Relaxed structures: CoGa

In CoGa, every Ga atom was replaced by Al or Hf. Each began in the structure of CoGa, and the atoms and the lattice relaxed within its symmetry.

CoAl (Pm-3m), held on the lattice of CoGa, spin-polarized, relaxed in PBEsol (VASP):
{"group": "Pm-3m", "cell": {"a": 2.84}, "sites": [["Al", "1b", 0.5, 0.5, 0.5], ["Co", "1a", 0, 0, 0]]}
